Relaxed structures: Ni2Ga3

In Ni2Ga3, every Ga atom was replaced by Al or Si. Each began in the structure of Ni2Ga3, and the atoms and the lattice relaxed within its symmetry.

Ni2Si3 (P-3m1), held on the lattice of Ni2Ga3, relaxed in PBE (VASP):
{"group": "P-3m1", "cell": {"a": 4.076, "c": 4.92}, "sites": [["Ni", "2d", "1/3", "2/3", 0.1716], ["Si", "1a", 0, 0, 0], ["Si", "2d", "1/3", "2/3", 0.6519]]}
